Relaxed structures: SrLaRh2N2

In SrLaRh2N2, one N atom in 8 was replaced by C, O or P. All runs used one cell of 24 atoms, in which the atoms and the lattice relaxed.

SrLaRh2N2 (P-4m2), relaxed in PBEsol:
{"group": "P-4m2", "cell": {"a": 3.769, "c": 7.517}, "sites": [["La", "1d", 0, 0, 0.5], ["N", "2g", 0, 0.5, 0.259], ["Rh", "2f", 0.5, 0.5, 0.2611], ["Sr", "1a", 0, 0, 0]]}

SrLaRh2N2 (P-4m2), relaxed in HSE06:
{"group": "P-4m2", "cell": {"a": 3.772, "c": 7.647}, "sites": [["La", "1d", 0, 0, 0.5], ["N", "2g", 0, 0.5, 0.2597], ["Rh", "2f", 0.5, 0.5, 0.2619], ["Sr", "1a", 0, 0, 0]]}

C substituting for N in SrLaRh2N2 (P-4m2), 1 in 8, relaxed in r2SCAN:
{"group": "Imm2", "cell": {"a": 7.593, "b": 7.641, "c": 15.219}, "sites": [["C", "2a", 0, 0, 0.3763], ["La", "4c", 0.2459, 0.5, 0.0009], ["La", "4c", 0.2489, 0.5, 0.4983], ["N", "2a", 0, 0, 0.8796], ["N", "2b", 0, 0.5, 0.3842], ["N", "2b", 0, 0.5, 0.8793], ["N", "8e", 0.25, 0.2504, 0.1206], ["Rh", "4d", 0, 0.2403, 0.3804], ["Rh", "4d", 0, 0.2485, 0.6192], ["Rh", "4d", 0, 0.2502, 0.1201], ["Rh", "4d", 0, 0.2503, 0.8804], ["Sr", "4c", 0.2449, 0.5, 0.748], ["Sr", "4c", 0.2483, 0.5, 0.2518]]}

C substituting for N in SrLaRh2N2 (P-4m2), 1 in 8, relaxed in PBEsol:
{"group": "Imm2", "cell": {"a": 7.538, "b": 7.582, "c": 15.025}, "sites": [["C", "2a", 0, 0, 0.377], ["La", "4c", 0.2461, 0.5, 0.0008], ["La", "4c", 0.2493, 0.5, 0.4986], ["N", "2a", 0, 0, 0.8796], ["N", "2b", 0, 0.5, 0.3833], ["N", "2b", 0, 0.5, 0.8794], ["N", "8e", 0.25, 0.2503, 0.1204], ["Rh", "4d", 0, 0.2424, 0.3808], ["Rh", "4d", 0, 0.2486, 0.6188], ["Rh", "4d", 0, 0.2499, 0.1199], ["Rh", "4d", 0, 0.2502, 0.8805], ["Sr", "4c", 0.2454, 0.5, 0.7483], ["Sr", "4c", 0.2483, 0.5, 0.2516]]}

C substituting for N in SrLaRh2N2 (P-4m2), 1 in 8, relaxed in HSE06:
{"group": "Imm2", "cell": {"a": 7.54, "b": 7.608, "c": 15.271}, "sites": [["C", "2a", 0, 0, 0.3767], ["La", "4c", 0.246, 0.5, 0.0008], ["La", "4c", 0.2488, 0.5, 0.4978], ["N", "2a", 0, 0, 0.88], ["N", "2b", 0, 0.5, 0.3852], ["N", "2b", 0, 0.5, 0.8798], ["N", "8e", 0.2499, 0.2503, 0.1201], ["Rh", "4d", 0, 0.2393, 0.381], ["Rh", "4d", 0, 0.2487, 0.6185], ["Rh", "4d", 0, 0.2502, 0.1195], ["Rh", "4d", 0, 0.2506, 0.881], ["Sr", "4c", 0.2452, 0.5, 0.7481], ["Sr", "4c", 0.2483, 0.5, 0.2521]]}

O substituting for N in SrLaRh2N2 (P-4m2), 1 in 8, relaxed in r2SCAN:
{"group": "Imm2", "cell": {"a": 7.591, "b": 7.649, "c": 15.096}, "sites": [["La", "4c", 0.2469, 0, 0.001], ["La", "4c", 0.2487, 0, 0.4983], ["N", "2a", 0, 0, 0.88], ["N", "2b", 0, 0.5, 0.379], ["N", "2b", 0, 0.5, 0.8794], ["N", "8e", 0.25, 0.2512, 0.1205], ["O", "2a", 0, 0, 0.3795], ["Rh", "4d", 0, 0.2493, 0.6187], ["Rh", "4d", 0, 0.25, 0.8806], ["Rh", "4d", 0, 0.2522, 0.1199], ["Rh", "4d", 0, 0.2593, 0.3809], ["Sr", "4c", 0.2469, 0, 0.7495], ["Sr", "4c", 0.2484, 0, 0.251]]}

O substituting for N in SrLaRh2N2 (P-4m2), 1 in 8, relaxed in PBEsol:
{"group": "Imm2", "cell": {"a": 7.538, "b": 7.586, "c": 14.912}, "sites": [["La", "4c", 0.247, 0, 0.001], ["La", "4c", 0.2486, 0, 0.4984], ["N", "2a", 0, 0, 0.88], ["N", "2b", 0, 0.5, 0.3794], ["N", "2b", 0, 0.5, 0.8794], ["N", "8e", 0.25, 0.2513, 0.1203], ["O", "2a", 0, 0, 0.3795], ["Rh", "4d", 0, 0.2492, 0.6186], ["Rh", "4d", 0, 0.2501, 0.8808], ["Rh", "4d", 0, 0.2525, 0.1197], ["Rh", "4d", 0, 0.2584, 0.3814], ["Sr", "4c", 0.2471, 0, 0.7496], ["Sr", "4c", 0.2486, 0, 0.2507]]}

O substituting for N in SrLaRh2N2 (P-4m2), 1 in 8, relaxed in HSE06:
{"group": "Imm2", "cell": {"a": 7.543, "b": 7.597, "c": 15.188}, "sites": [["La", "4c", 0.2464, 0, 0.0014], ["La", "4c", 0.2488, 0, 0.4983], ["N", "2a", 0, 0, 0.8801], ["N", "2b", 0, 0.5, 0.3793], ["N", "2b", 0, 0.5, 0.88], ["N", "8e", 0.2499, 0.2511, 0.1199], ["O", "2a", 0, 0, 0.381], ["Rh", "4d", 0, 0.2495, 0.8812], ["Rh", "4d", 0, 0.2498, 0.618], ["Rh", "4d", 0, 0.2519, 0.1193], ["Rh", "4d", 0, 0.2605, 0.3816], ["Sr", "4c", 0.2463, 0, 0.749], ["Sr", "4c", 0.2489, 0, 0.2512]]}

P substituting for N in SrLaRh2N2 (P-4m2), 1 in 8, relaxed in r2SCAN:
{"group": "Imm2", "cell": {"a": 7.621, "b": 7.851, "c": 15.351}, "sites": [["La", "4c", 0.2349, 0, 0.5071], ["La", "4c", 0.2465, 0.5, 0.4991], ["N", "2a", 0, 0, 0.3814], ["N", "2a", 0, 0, 0.8815], ["N", "2b", 0, 0.5, 0.3814], ["N", "8e", 0.2498, 0.2496, 0.12], ["P", "2b", 0, 0.5, 0.8734], ["Rh", "4d", 0, 0.2349, 0.8809], ["Rh", "4d", 0, 0.249, 0.3821], ["Rh", "4d", 0, 0.2525, 0.1173], ["Rh", "4d", 0, 0.2525, 0.6206], ["Sr", "4c", 0.2288, 0, 0.2421], ["Sr", "4c", 0.2469, 0.5, 0.2518]]}

P substituting for N in SrLaRh2N2 (P-4m2), 1 in 8, relaxed in PBEsol:
{"group": "Imm2", "cell": {"a": 7.561, "b": 7.805, "c": 15.131}, "sites": [["La", "4c", 0.2342, 0.5, 0.0067], ["La", "4c", 0.2457, 0, 0.9998], ["N", "2a", 0, 0, 0.8812], ["N", "2b", 0, 0.5, 0.3824], ["N", "2b", 0, 0.5, 0.8811], ["N", "8e", 0.2499, 0.2503, 0.6199], ["P", "2a", 0, 0, 0.3731], ["Rh", "4d", 0, 0.2471, 0.6161], ["Rh", "4d", 0, 0.2474, 0.121], ["Rh", "4d", 0, 0.2506, 0.8818], ["Rh", "4d", 0, 0.2658, 0.3823], ["Sr", "4c", 0.2283, 0.5, 0.7421], ["Sr", "4c", 0.2472, 0, 0.7516]]}

P substituting for N in SrLaRh2N2 (P-4m2), 1 in 8, relaxed in HSE06:
{"group": "Imm2", "cell": {"a": 7.566, "b": 7.806, "c": 15.438}, "sites": [["La", "4c", 0.2362, 0.5, 0.5068], ["La", "4c", 0.2464, 0, 0.4987], ["N", "2a", 0, 0, 0.3822], ["N", "2b", 0, 0.5, 0.3819], ["N", "2b", 0, 0.5, 0.8825], ["N", "8e", 0.2499, 0.2503, 0.1196], ["P", "2a", 0, 0, 0.8732], ["Rh", "4d", 0, 0.2475, 0.117], ["Rh", "4d", 0, 0.2478, 0.6199], ["Rh", "4d", 0, 0.252, 0.3829], ["Rh", "4d", 0, 0.2649, 0.8815], ["Sr", "4c", 0.2299, 0.5, 0.2419], ["Sr", "4c", 0.247, 0, 0.2524]]}
